Relaxed structures: La3AgGeS7

Biaxial strain was applied to La3AgGeS7 in the (0001) plane. Positive strain is tensile. Indices refer to the conventional cell of the ordered crystal (P63). The atoms and the rest of the lattice relaxed, so that the only stress is the imposed one.

La3AgGeS7 (P63), relaxed in r2SCAN (VASP):
{"group": "P6_3", "cell": {"a": 10.489, "c": 5.875}, "sites": [["Ag", "2a", 0, 0, 0.4127], ["Ge", "2b", "1/3", "2/3", 0.5405], ["La", "6c", 0.124, 0.3591, 0.9548], ["S", "2b", "1/3", "2/3", 0.1687], ["S", "6c", 0.091, 0.2647, 0.4396], ["S", "6c", 0.1112, 0.5889, 0.6908]]}

La3AgGeS7 (P63), -2% biaxial strain in the (0001) plane, relaxed in r2SCAN (VASP):
{"group": "P6_3", "cell": {"a": 10.279, "c": 5.994}, "sites": [["Ag", "2a", 0, 0, 0.3842], ["Ge", "2b", "1/3", "2/3", 0.5439], ["La", "6c", 0.13, 0.3604, 0.9622], ["S", "2b", "1/3", "2/3", 0.1777], ["S", "6c", 0.0977, 0.2686, 0.4347], ["S", "6c", 0.1071, 0.5835, 0.6937]]}

La3AgGeS7 (P63), -2% biaxial strain in the (0001) plane, relaxed in PBE (VASP):
{"group": "P6_3", "cell": {"a": 10.288, "c": 6.023}, "sites": [["Ag", "2a", 0, 0, 0.3802], ["Ge", "2b", "1/3", "2/3", 0.5436], ["La", "6c", 0.1299, 0.36, 0.963], ["S", "2b", "1/3", "2/3", 0.1755], ["S", "6c", 0.0983, 0.2694, 0.4335], ["S", "6c", 0.1059, 0.5834, 0.6963]]}

La3AgGeS7 (P63), -1% biaxial strain in the (0001) plane, relaxed in r2SCAN (VASP):
{"group": "P6_3", "cell": {"a": 10.384, "c": 5.93}, "sites": [["Ag", "2a", 0, 0, 0.4002], ["Ge", "2b", "1/3", "2/3", 0.5419], ["La", "6c", 0.1267, 0.3597, 0.958], ["S", "2b", "1/3", "2/3", 0.1727], ["S", "6c", 0.0942, 0.2666, 0.4376], ["S", "6c", 0.1092, 0.5863, 0.692]]}

La3AgGeS7 (P63), -1% biaxial strain in the (0001) plane, relaxed in PBE (VASP):
{"group": "P6_3", "cell": {"a": 10.393, "c": 5.953}, "sites": [["Ag", "2a", 0, 0, 0.3991], ["Ge", "2b", "1/3", "2/3", 0.541], ["La", "6c", 0.1264, 0.3592, 0.9581], ["S", "2b", "1/3", "2/3", 0.1696], ["S", "6c", 0.0944, 0.2674, 0.4369], ["S", "6c", 0.108, 0.5864, 0.6943]]}

La3AgGeS7 (P63), +1% biaxial strain in the (0001) plane, relaxed in r2SCAN (VASP):
{"group": "P6_3", "cell": {"a": 10.594, "c": 5.825}, "sites": [["Ag", "2a", 0, 0, 0.4219], ["Ge", "2b", "1/3", "2/3", 0.5399], ["La", "6c", 0.1218, 0.3586, 0.952], ["S", "2b", "1/3", "2/3", 0.1657], ["S", "6c", 0.0883, 0.2627, 0.4411], ["S", "6c", 0.113, 0.5912, 0.6902]]}

La3AgGeS7 (P63), +1% biaxial strain in the (0001) plane, relaxed in PBE (VASP):
{"group": "P6_3", "cell": {"a": 10.603, "c": 5.848}, "sites": [["Ag", "2a", 0, 0, 0.4203], ["Ge", "2b", "1/3", "2/3", 0.5394], ["La", "6c", 0.1217, 0.3581, 0.9519], ["S", "2b", "1/3", "2/3", 0.1628], ["S", "6c", 0.0888, 0.2634, 0.4403], ["S", "6c", 0.1118, 0.5912, 0.6928]]}

La3AgGeS7 (P63), +2% biaxial strain in the (0001) plane, relaxed in r2SCAN (VASP):
{"group": "P6_3", "cell": {"a": 10.699, "c": 5.782}, "sites": [["Ag", "2a", 0, 0, 0.4276], ["Ge", "2b", "1/3", "2/3", 0.5403], ["La", "6c", 0.1203, 0.3583, 0.95], ["S", "2b", "1/3", "2/3", 0.1639], ["S", "6c", 0.0861, 0.2609, 0.4417], ["S", "6c", 0.1148, 0.5932, 0.6902]]}

La3AgGeS7 (P63), +2% biaxial strain in the (0001) plane, relaxed in PBE (VASP):
{"group": "P6_3", "cell": {"a": 10.707, "c": 5.803}, "sites": [["Ag", "2a", 0, 0, 0.4262], ["Ge", "2b", "1/3", "2/3", 0.5395], ["La", "6c", 0.12, 0.3577, 0.9498], ["S", "2b", "1/3", "2/3", 0.1608], ["S", "6c", 0.0864, 0.2615, 0.4411], ["S", "6c", 0.1136, 0.5933, 0.6928]]}

La3AgGeS7 (P63), +2% biaxial strain in the (0001) plane, other dimensions held, relaxed in r2SCAN (VASP):
{"group": "P6_3", "cell": {"a": 10.699, "c": 5.877}, "sites": [["Ag", "2a", 0, 0, 0.4228], ["Ge", "2b", "1/3", "2/3", 0.5412], ["La", "6c", 0.1204, 0.3578, 0.9506], ["S", "2b", "1/3", "2/3", 0.1691], ["S", "6c", 0.0869, 0.261, 0.4388], ["S", "6c", 0.1152, 0.5932, 0.692]]}

La3AgGeS7 (P63), +2% biaxial strain in the (0001) plane, other dimensions held, relaxed in PBE (VASP):
{"group": "P6_3", "cell": {"a": 10.707, "c": 5.897}, "sites": [["Ag", "2a", 0, 0, 0.4208], ["Ge", "2b", "1/3", "2/3", 0.5404], ["La", "6c", 0.1203, 0.3573, 0.9507], ["S", "2b", "1/3", "2/3", 0.166], ["S", "6c", 0.0873, 0.2616, 0.4382], ["S", "6c", 0.1141, 0.5933, 0.6945]]}
